Relaxed structures: CaZnSn

Hydrostatic pressure was applied to CaZnSn. The atoms and the lattice relaxed at each pressure.

CaZnSn (P63mc), relaxed in LDA (GPAW):
{"group": "P6_3mc", "cell": {"a": 4.552, "c": 7.308}, "sites": [["Ca", "2a", 0, 0, 0.0026], ["Sn", "2b", "1/3", "2/3", 0.7821], ["Zn", "2b", "1/3", "2/3", 0.1905]]}

CaZnSn (P63mc), relaxed in MS2 (VASP):
{"group": "P6_3mc", "cell": {"a": 4.631, "c": 7.488}, "sites": [["Ca", "2a", 0, 0, 0.0021], ["Sn", "2b", "1/3", "2/3", 0.7809], ["Zn", "2b", "1/3", "2/3", 0.1922]]}

CaZnSn (P63mc), relaxed in OFR2 (VASP):
{"group": "P6_3mc", "cell": {"a": 4.604, "c": 7.473}, "sites": [["Ca", "2a", 0, 0, 0.0024], ["Sn", "2b", "1/3", "2/3", 0.7822], ["Zn", "2b", "1/3", "2/3", 0.1905]]}

CaZnSn (P63mc), at 0.5 GPa, relaxed in r2SCAN (our DFT code):
{"group": "P6_3mc", "cell": {"a": 4.633, "c": 7.544}, "sites": [["Ca", "2a", 0, 0, 0.0023], ["Sn", "2b", "1/3", "2/3", 0.7822], ["Zn", "2b", "1/3", "2/3", 0.1907]]}

CaZnSn (P63mc), at 0.5 GPa, relaxed in LDA (GPAW):
{"group": "P6_3mc", "cell": {"a": 4.542, "c": 7.278}, "sites": [["Ca", "2a", 0, 0, 0.0025], ["Sn", "2b", "1/3", "2/3", 0.7821], ["Zn", "2b", "1/3", "2/3", 0.1906]]}

CaZnSn (P63mc), at 0.5 GPa, relaxed in MS2 (VASP):
{"group": "P6_3mc", "cell": {"a": 4.622, "c": 7.456}, "sites": [["Ca", "2a", 0, 0, 0.002], ["Sn", "2b", "1/3", "2/3", 0.7812], ["Zn", "2b", "1/3", "2/3", 0.192]]}

CaZnSn (P63mc), at 0.5 GPa, relaxed in OFR2 (VASP):
{"group": "P6_3mc", "cell": {"a": 4.594, "c": 7.439}, "sites": [["Ca", "2a", 0, 0, 0.0024], ["Sn", "2b", "1/3", "2/3", 0.7824], ["Zn", "2b", "1/3", "2/3", 0.1904]]}

CaZnSn (P63mc), at 0.5 GPa, relaxed in HSE06 (our DFT code):
{"group": "P6_3mc", "cell": {"a": 4.666, "c": 7.541}, "sites": [["Ca", "2a", 0, 0, 0.0009], ["Sn", "2b", "1/3", "2/3", 0.783], ["Zn", "2b", "1/3", "2/3", 0.1913]]}

CaZnSn (P63mc), at 1 GPa, relaxed in r2SCAN (our DFT code):
{"group": "P6_3mc", "cell": {"a": 4.622, "c": 7.508}, "sites": [["Ca", "2a", 0, 0, 0.0023], ["Sn", "2b", "1/3", "2/3", 0.7823], ["Zn", "2b", "1/3", "2/3", 0.1906]]}

CaZnSn (P63mc), at 1 GPa, relaxed in PBEsol (our DFT code):
{"group": "P6_3mc", "cell": {"a": 4.595, "c": 7.349}, "sites": [["Ca", "2a", 0, 0, 0.0022], ["Sn", "2b", "1/3", "2/3", 0.7819], ["Zn", "2b", "1/3", "2/3", 0.1912]]}

CaZnSn (P63mc), at 1 GPa, relaxed in LDA (GPAW):
{"group": "P6_3mc", "cell": {"a": 4.533, "c": 7.248}, "sites": [["Ca", "2a", 0, 0, 0.0025], ["Sn", "2b", "1/3", "2/3", 0.7821], ["Zn", "2b", "1/3", "2/3", 0.1906]]}

CaZnSn (P63mc), at 1 GPa, relaxed in MS2 (VASP):
{"group": "P6_3mc", "cell": {"a": 4.613, "c": 7.429}, "sites": [["Ca", "2a", 0, 0, 0.0019], ["Sn", "2b", "1/3", "2/3", 0.7815], ["Zn", "2b", "1/3", "2/3", 0.1918]]}

CaZnSn (P63mc), at 1 GPa, relaxed in OFR2 (VASP):
{"group": "P6_3mc", "cell": {"a": 4.584, "c": 7.407}, "sites": [["Ca", "2a", 0, 0, 0.0024], ["Sn", "2b", "1/3", "2/3", 0.7824], ["Zn", "2b", "1/3", "2/3", 0.1904]]}

CaZnSn (P63mc), at 1 GPa, relaxed in HSE06 (our DFT code):
{"group": "P6_3mc", "cell": {"a": 4.655, "c": 7.505}, "sites": [["Ca", "2a", 0, 0, 0.001], ["Sn", "2b", "1/3", "2/3", 0.783], ["Zn", "2b", "1/3", "2/3", 0.1912]]}

CaZnSn (P63mc), at 1.5 GPa, relaxed in r2SCAN (our DFT code):
{"group": "P6_3mc", "cell": {"a": 4.612, "c": 7.474}, "sites": [["Ca", "2a", 0, 0, 0.0023], ["Sn", "2b", "1/3", "2/3", 0.7824], ["Zn", "2b", "1/3", "2/3", 0.1905]]}

CaZnSn (P63mc), at 1.5 GPa, relaxed in PBEsol (our DFT code):
{"group": "P6_3mc", "cell": {"a": 4.585, "c": 7.319}, "sites": [["Ca", "2a", 0, 0, 0.0021], ["Sn", "2b", "1/3", "2/3", 0.7818], ["Zn", "2b", "1/3", "2/3", 0.1912]]}

CaZnSn (P63mc), at 1.5 GPa, relaxed in LDA (GPAW):
{"group": "P6_3mc", "cell": {"a": 4.524, "c": 7.221}, "sites": [["Ca", "2a", 0, 0, 0.0025], ["Sn", "2b", "1/3", "2/3", 0.7821], ["Zn", "2b", "1/3", "2/3", 0.1907]]}

CaZnSn (P63mc), at 1.5 GPa, relaxed in MS2 (VASP):
{"group": "P6_3mc", "cell": {"a": 4.603, "c": 7.406}, "sites": [["Ca", "2a", 0, 0, 0.0019], ["Sn", "2b", "1/3", "2/3", 0.7814], ["Zn", "2b", "1/3", "2/3", 0.1919]]}

CaZnSn (P63mc), at 1.5 GPa, relaxed in OFR2 (VASP):
{"group": "P6_3mc", "cell": {"a": 4.574, "c": 7.377}, "sites": [["Ca", "2a", 0, 0, 0.0023], ["Sn", "2b", "1/3", "2/3", 0.7824], ["Zn", "2b", "1/3", "2/3", 0.1905]]}

CaZnSn (P63mc), at 1.5 GPa, relaxed in HSE06 (our DFT code):
{"group": "P6_3mc", "cell": {"a": 4.644, "c": 7.472}, "sites": [["Ca", "2a", 0, 0, 0.001], ["Sn", "2b", "1/3", "2/3", 0.7831], ["Zn", "2b", "1/3", "2/3", 0.1911]]}
